Ca2AgZn (Amm2)

The starting structure is that of CaAg (Cmcm), with half of the Ag replaced by Zn in one ordered arrangement.

PBEsol: plane-wave DFT (VASP), gave the structure
PET-MAD-S 1.6: machine-learned potential, relaxed for itself

Computing times, on virtual CPUs of a shared server
Method | k-points | One run
PBEsol (VASP) | 8×9×9 | 2.3 min on 1 CPU
PET-MAD-S 1.6 | n/a | under 1 s on 1 CPU
One run is the wall time to compute the 4-atom cell from scratch, at fixed geometry with those k-points, plus any analysis of its bands, orbitals and charges, which differs between methods.

The density of states is a broadened average over interpolated bands, and can be 20% or more from the value at the Fermi level itself. The Fermi velocity is from interpolated bands, which at times puts it 10 to 20% too low.

Property | PBEsol | PET-MAD-S 1.6
Formation energy (eV/atom) | −0.261 | −0.286
Volume per atom (Å³) | 25.75 | 26.57
Bulk modulus (GPa) | 37 | 36
Density of states at E_F (states/eV per atom) | 0.66 | n/a
Shear modulus (GPa) | 16 | 16
Debye temperature from elasticity (K) | 223 | 223
Highest phonon at Γ (cm⁻¹) | 178 | 174
Mean Fermi velocity (10⁵ m/s) | 4.7 | n/a

It has no band gap in PBEsol.

At 0 K, PBEsol finds no imaginary vibration at the zone centre.

The crystal is orthorhombic (Amm2). Its primitive cell in POSCAR format:
Ca2AgZn
1.0
4.3507 0 0
0 2.1062 5.6197
0 -2.1062 5.6197
Ca Zn Ag
2 1 1
Direct
0.5 0.8555 0.8555
0 0.1441 0.1441
0.5 0.5681 0.5681
0 0.4323 0.4323